Relaxed structures: Nb4W2Si3Ge

The Ge and Si atoms of Nb4W2Si3Ge were arranged in different patterns on the sites that they share. All patterns used one cell of 20 atoms with 8 of these sites, and the atoms and the lattice relaxed.

Nb4W2Si3Ge (Imma), relaxed in PBEsol:
{"group": "Imma", "cell": {"a": 7.024, "b": 9.33, "c": 9.318}, "sites": [["Ge", "4e", 0, 0.25, 0.882], ["Nb", "8g", 0.25, 0.0782, 0.75], ["Nb", "8i", 0.2459, 0.25, 0.4167], ["Si", "4e", 0, 0.25, 0.6173], ["Si", "8h", 0, 0.1196, 0.2484], ["W", "4a", 0, 0, 0], ["W", "4b", 0, 0, 0.5]]}

Nb4W2Si3Ge (Cm), relaxed in PBEsol:
{"group": "Cm", "cell": {"a": 13.183, "b": 7.026, "c": 9.324, "beta": 134.99}, "sites": [["Ge", "2a", 0.001, 0.5, 0.3666], ["Ge", "2a", 0.1313, 0.5, 0.1305], ["Nb", "4b", 0.1703, 0.2485, 0.6712], ["Nb", "4b", 0.3323, 0.2484, 0.3335], ["Nb", "4b", 0.498, 0.2565, 0.1645], ["Nb", "4b", 0.4981, 0.2527, 0.8265], ["Si", "2a", 0.0009, 0.5, 0.6339], ["Si", "2a", 0.131, 0, 0.129], ["Si", "2a", 0.3674, 0, 0.8667], ["Si", "2a", 0.369, 0.5, 0.8669], ["Si", "2a", 0.4997, 0.5, 0.3692], ["Si", "2a", 0.4999, 0.5, 0.6282], ["W", "2a", 0.2475, 0, 0.9951], ["W", "2a", 0.2497, 0, 0.4991], ["W", "2a", 0.2513, 0.5, 0.9984], ["W", "2a", 0.2539, 0.5, 0.5036]]}

Nb4W2Si3Ge (Immm), relaxed in PBEsol:
{"group": "Immm", "cell": {"a": 7.026, "b": 9.32, "c": 9.328}, "sites": [["Ge", "4g", 0, 0.3653, 0], ["Nb", "8m", 0.2458, 0, 0.3285], ["Nb", "8n", 0.2456, 0.3332, 0.5], ["Si", "4h", 0, 0.1298, 0.5], ["Si", "4i", 0, 0, 0.1289], ["Si", "4j", 0, 0.5, 0.3678], ["W", "8l", 0, 0.2482, 0.2522]]}
